Computed properties of In2AgAu5O4 (Pm)

In2AgAu5O4 was modelled from InCu3O2 (Pmma; itself made from Cu2O by substitution) by replacing Cu by Au, then replacing 16.7% of the Au by Ag in an ordered pattern.

The geometry is from PBE (our DFT code, 420 eV cutoff) under symmetry constraints. Values from the machine-learned potential SevenNet-0 and r2SCAN (our DFT code) follow a separate relaxation.

Computing times, on virtual CPUs of a shared Intel Xeon (Granite Rapids) server
Method | k-points | One run
PBE (our DFT code) | 4×5×7 | 4.7 min on 1 CPU
r2SCAN (our DFT code) | 4×5×7 | 2.3 min on 2 CPUs
SevenNet-0 | n/a | under 1 s on 1 CPU
One run is the wall time to compute the 12-atom cell from scratch, at fixed geometry with those k-points, plus any analysis of its bands, orbitals and charges, which differs between methods.

The density of states is a broadened average over interpolated bands, and can be 20% or more from the value at the Fermi level itself.

{"space_group": "Pm (No. 6)", "abc_angstrom": [5.159, 7.538, 6.2], "angles": [90, 91.04, 90], "sites": [["O", "1b", 0.1741, 0.5, 0.0047], ["O", "1a", 0.822, 0, 0.0007], ["O", "1a", 0.3024, 0, 0.4931], ["O", "1b", 0.7155, 0.5, 0.493], ["Ag", "1b", 0.461, 0.5, 0.7537], ["Au", "2c", 0.9984, 0.2515, 0.0007], ["Au", "1b", 0.4433, 0.5, 0.2564], ["Au", "1a", 0.5587, 0, 0.2515], ["Au", "1a", 0.5551, 0, 0.7448], ["In", "2c", 0.9855, 0.2479, 0.5004]]}

At 0 K, SevenNet-0 finds no imaginary vibration in a supercell of 48 atoms.

Method | Formation energy (eV/atom) | Volume per atom (Å³) | Bulk modulus (GPa) | Density of states within 0.4 eV of E_F (states/eV per atom)
PBE | −0.119 | 20.09 | n/a | 0.18
SevenNet-0 | −0.299 | 18.17 | 91 | n/a
r2SCAN | −0.157 | 19.15 | n/a | 0.17

It has no band gap in PBE. Local-orbital LDA in the program SIESTA has no result, as it relaxes the crystal to another structure.